Orthorhombic Hg2NaAlAs2 from first principles

This crystal was derived from K2NaGaAs2 (Ibam) by replacing Ga by Al, then replacing K by Hg.

We optimised the atoms and lattice with plane-wave PBE, keeping the symmetry. For comparison we relaxed it with the machine-learned potential MACE-MPA-0 and r2SCAN.

Computing times, on virtual CPUs of a shared Intel Xeon (Granite Rapids) server
Method | k-points | One run
PBE | 5×5×5 | 3.3 min on 1 CPU
r2SCAN | 5×5×5 | 3.1 min on 2 CPUs
HSEsol | 3×3×3 | 6.2 min on 2 CPUs
MACE-MPA-0 | n/a | under 1 s on 1 CPU
One run is the wall time to compute the 12-atom cell from scratch, at fixed geometry with those k-points, plus any analysis of its bands, orbitals and charges, which differs between methods.

The cell's proportions changed by 46% as it relaxed. A machine-learned potential finds that this structure, once disturbed, distorts and gains at least 20 meV per atom.

Formation energy (eV/atom): PBE gives −0.164, MACE-MPA-0 gives −0.165, r2SCAN gives −0.207
Volume per atom (Å³): PBE gives 25.59, MACE-MPA-0 gives 26.02, r2SCAN gives 24.74
Highest TO phonon at Γ (cm⁻¹): PBE gives 319, MACE-MPA-0 gives 310

It has no band gap in PBE.

At 0 K, PBE finds it unstable, with imaginary vibration at the zone centre (down to 81i cm⁻¹).

The crystal is orthorhombic (Ibam). Its primitive cell in POSCAR format:
Hg2NaAlAs2
1.0
0 0 7.0661
7.552 0 0
-3.776 5.755 3.5331
Na Hg Al As
2 4 2 4
Direct
0.25 0.5 0
0.75 0.5 0
0.3241 0.433 0.3518
0.8241 0.9188 0.3518
0.1759 0.0812 0.6482
0.6759 0.567 0.6482
0.75 0 0
0.25 0 0
0.5881 0.1133 0.8238
0.4119 0.8867 0.1762
0.9119 0.2896 0.1762
0.0881 0.7104 0.8238

Al has 4 As at 2.54 Å.